Relaxed structures: Mg2TiSn

One point defect at a time was put into Mg2TiSn: Ti-on-Mg antisite; Sn vacancy; N interstitial. The perfect cell has 32 atoms. Its lattice was held, and the atoms relaxed.

A neutral Ti-on-Mg antisite in Mg2TiSn (P4/mmm), 32-atom cell, relaxed in r2SCAN:
{"group": "Fmmm", "cell": {"a": 8.816, "b": 16.928, "c": 16.928}, "sites": [["Mg", "4b", 0, 0, 0.5], ["Mg", "8c", 0, 0.25, 0.25], ["Mg", "8h", 0, 0.2496, 0.5], ["Mg", "8i", 0, 0, 0.2521], ["Mg", "16m", 0, 0.1242, 0.1244], ["Mg", "16m", 0, 0.1251, 0.3761], ["Sn", "16k", 0.25, 0.1252, 0.25], ["Sn", "16o", 0.2422, 0.1234, 0], ["Ti", "4a", 0, 0, 0], ["Ti", "16j", 0.25, 0.25, 0.1254], ["Ti", "16n", 0.2447, 0, 0.1227]]}

A neutral Ti-on-Mg antisite in Mg2TiSn (P4/mmm), 32-atom cell, relaxed in PBEsol:
{"group": "Fmmm", "cell": {"a": 8.791, "b": 16.804, "c": 16.804}, "sites": [["Mg", "4a", 0, 0, 0], ["Mg", "8c", 0, 0.25, 0.25], ["Mg", "8h", 0, 0.2493, 0], ["Mg", "8i", 0, 0, 0.2482], ["Mg", "16m", 0, 0.1241, 0.3756], ["Mg", "16m", 0, 0.1249, 0.1239], ["Sn", "16k", 0.25, 0.1251, 0.25], ["Sn", "16o", 0.2418, 0.1233, 0.5], ["Ti", "4b", 0, 0, 0.5], ["Ti", "16j", 0.25, 0.25, 0.1254], ["Ti", "16n", 0.2447, 0, 0.3775]]}

A neutral Sn vacancy in Mg2TiSn (P4/mmm), 32-atom cell, relaxed in r2SCAN:
{"group": "I4/mmm", "cell": {"a": 11.97, "c": 8.816}, "sites": [["Mg", "16k", 0.1256, 0.3744, 0.25], ["Mg", "16m", 0.1225, 0.1225, 0.2401], ["Sn", "2b", 0, 0, 0.5], ["Sn", "4c", 0, 0.5, 0], ["Sn", "8h", 0.2497, 0.2497, 0], ["Ti", "8i", 0, 0.2609, 0], ["Ti", "8j", 0, 0.2462, 0.5]]}

A neutral Sn vacancy in Mg2TiSn (P4/mmm), 32-atom cell, relaxed in PBEsol:
{"group": "I4/mmm", "cell": {"a": 11.882, "c": 8.791}, "sites": [["Mg", "16k", 0.1256, 0.3744, 0.25], ["Mg", "16m", 0.1223, 0.1223, 0.2386], ["Sn", "2b", 0, 0, 0.5], ["Sn", "4c", 0, 0.5, 0], ["Sn", "8h", 0.2496, 0.2496, 0.5], ["Ti", "8i", 0, 0.2614, 0], ["Ti", "8j", 0, 0.246, 0.5]]}

A neutral N interstitial in Mg2TiSn (P4/mmm), 32-atom cell, relaxed in r2SCAN:
{"group": "I4/mmm", "cell": {"a": 11.97, "c": 8.816}, "sites": [["Mg", "8h", 0.1256, 0.1256, 0.5], ["Mg", "8h", 0.1273, 0.1273, 0], ["Mg", "16l", 0.1243, 0.3756, 0], ["N", "2a", 0, 0, 0], ["Sn", "16n", 0, 0.2515, 0.2506], ["Ti", "4d", 0, 0.5, 0.25], ["Ti", "4e", 0, 0, 0.2318], ["Ti", "8f", 0.25, 0.25, 0.25]]}

A neutral N interstitial in Mg2TiSn (P4/mmm), 32-atom cell, relaxed in PBEsol:
{"group": "I4/mmm", "cell": {"a": 11.882, "c": 8.791}, "sites": [["Mg", "8h", 0.1254, 0.1254, 0.5], ["Mg", "8h", 0.1281, 0.1281, 0], ["Mg", "16l", 0.1241, 0.3757, 0.5], ["N", "2a", 0, 0, 0], ["Sn", "16n", 0, 0.2515, 0.2505], ["Ti", "4d", 0, 0.5, 0.25], ["Ti", "4e", 0, 0, 0.2308], ["Ti", "8f", 0.25, 0.25, 0.25]]}
